Relaxed structures: PbS

The crystal structure of PbS was changed from rocksalt to NiAs type or Pmmn. The composition was held, and the atoms and the lattice relaxed within each structure's symmetry.

PbS (P63/mmc), relaxed in PBEsol (VASP):
{"group": "P6_3/mmc", "cell": {"a": 4.066, "c": 7.273}, "sites": [["Pb", "2a", 0, 0, 0], ["S", "2c", "1/3", "2/3", 0.25]]}
